Relaxed structures: Fe3Ir2PdNi6

Biaxial strain was applied to Fe3Ir2PdNi6 in the (001) plane. Positive strain is tensile. Indices refer to the conventional cell of the ordered crystal (Pmm2). The atoms and the rest of the lattice relaxed, so that the only stress is the imposed one.

Fe3Ir2PdNi6 (Pmm2), -2.4% biaxial strain in the (001) plane, spin-polarized, relaxed in PBEsol:
{"group": "Pmm2", "cell": {"a": 3.501, "b": 3.529, "c": 11.105}, "sites": [["Fe", "1a", 0, 0, 0.0069], ["Fe", "1a", 0, 0, 0.3276], ["Fe", "1a", 0, 0, 0.666], ["Ir", "1c", 0.5, 0, 0.8306], ["Ir", "1d", 0.5, 0.5, 0.0056], ["Ni", "1b", 0, 0.5, 0.1721], ["Ni", "1b", 0, 0.5, 0.4964], ["Ni", "1b", 0, 0.5, 0.8309], ["Ni", "1c", 0.5, 0, 0.1731], ["Ni", "1d", 0.5, 0.5, 0.3304], ["Ni", "1d", 0.5, 0.5, 0.6639], ["Pd", "1c", 0.5, 0, 0.4966]]}

Fe3Ir2PdNi6 (Pmm2), -1.2% biaxial strain in the (001) plane, spin-polarized, relaxed in PBEsol:
{"group": "Pmm2", "cell": {"a": 3.544, "b": 3.572, "c": 10.964}, "sites": [["Fe", "1a", 0, 0, 0.0069], ["Fe", "1a", 0, 0, 0.3276], ["Fe", "1a", 0, 0, 0.6658], ["Ir", "1c", 0.5, 0, 0.8304], ["Ir", "1d", 0.5, 0.5, 0.0058], ["Ni", "1b", 0, 0.5, 0.1724], ["Ni", "1b", 0, 0.5, 0.4963], ["Ni", "1b", 0, 0.5, 0.8306], ["Ni", "1c", 0.5, 0, 0.1732], ["Ni", "1d", 0.5, 0.5, 0.3304], ["Ni", "1d", 0.5, 0.5, 0.6639], ["Pd", "1c", 0.5, 0, 0.4966]]}

Fe3Ir2PdNi6 (Pmm2), +1.2% biaxial strain in the (001) plane, spin-polarized, relaxed in PBEsol:
{"group": "Pmm2", "cell": {"a": 3.63, "b": 3.659, "c": 10.672}, "sites": [["Fe", "1a", 0, 0, 0.0069], ["Fe", "1a", 0, 0, 0.3276], ["Fe", "1a", 0, 0, 0.6656], ["Ir", "1c", 0.5, 0, 0.8299], ["Ir", "1d", 0.5, 0.5, 0.0063], ["Ni", "1b", 0, 0.5, 0.1731], ["Ni", "1b", 0, 0.5, 0.4961], ["Ni", "1b", 0, 0.5, 0.8302], ["Ni", "1c", 0.5, 0, 0.1736], ["Ni", "1d", 0.5, 0.5, 0.3302], ["Ni", "1d", 0.5, 0.5, 0.664], ["Pd", "1c", 0.5, 0, 0.4964]]}

Fe3Ir2PdNi6 (Pmm2), +2.4% biaxial strain in the (001) plane, spin-polarized, relaxed in PBEsol:
{"group": "Pmm2", "cell": {"a": 3.673, "b": 3.702, "c": 10.52}, "sites": [["Fe", "1a", 0, 0, 0.0071], ["Fe", "1a", 0, 0, 0.3276], ["Fe", "1a", 0, 0, 0.6655], ["Ir", "1c", 0.5, 0, 0.8297], ["Ir", "1d", 0.5, 0.5, 0.0066], ["Ni", "1b", 0, 0.5, 0.1735], ["Ni", "1b", 0, 0.5, 0.4959], ["Ni", "1b", 0, 0.5, 0.8301], ["Ni", "1c", 0.5, 0, 0.1739], ["Ni", "1d", 0.5, 0.5, 0.33], ["Ni", "1d", 0.5, 0.5, 0.6639], ["Pd", "1c", 0.5, 0, 0.4963]]}

Fe3Ir2PdNi6 (Pmm2), +2.4% biaxial strain in the (001) plane, other dimensions held, spin-polarized, relaxed in PBEsol:
{"group": "Pmm2", "cell": {"a": 3.673, "b": 3.702, "c": 10.819}, "sites": [["Fe", "1a", 0, 0, 0.0066], ["Fe", "1a", 0, 0, 0.3274], ["Fe", "1a", 0, 0, 0.6665], ["Ir", "1c", 0.5, 0, 0.8303], ["Ir", "1d", 0.5, 0.5, 0.0057], ["Ni", "1b", 0, 0.5, 0.1724], ["Ni", "1b", 0, 0.5, 0.4963], ["Ni", "1b", 0, 0.5, 0.8305], ["Ni", "1c", 0.5, 0, 0.1729], ["Ni", "1d", 0.5, 0.5, 0.33], ["Ni", "1d", 0.5, 0.5, 0.6648], ["Pd", "1c", 0.5, 0, 0.4966]]}
